Relaxed structures: Si3N4

One point defect at a time was put into Si3N4: N vacancy (site 1 of 2); Si vacancy; Li interstitial. The perfect cell has 28 atoms. Its lattice was held, and the atoms relaxed.

A neutral Li interstitial in Si3N4 (P63/m), 28-atom cell, relaxed in PBE (Quantum ESPRESSO):
{"group": "P-3", "cell": {"a": 7.665, "c": 5.854}, "sites": [["Li", "1a", 0, 0, 0], ["N", "2d", "1/3", "2/3", 0.1248], ["N", "2d", "1/3", "2/3", 0.6285], ["N", "6g", 0.0314, 0.3218, 0.8765], ["N", "6g", 0.0315, 0.3309, 0.3759], ["Si", "6g", 0.1753, 0.4077, 0.1273], ["Si", "6g", 0.176, 0.4061, 0.625]]}
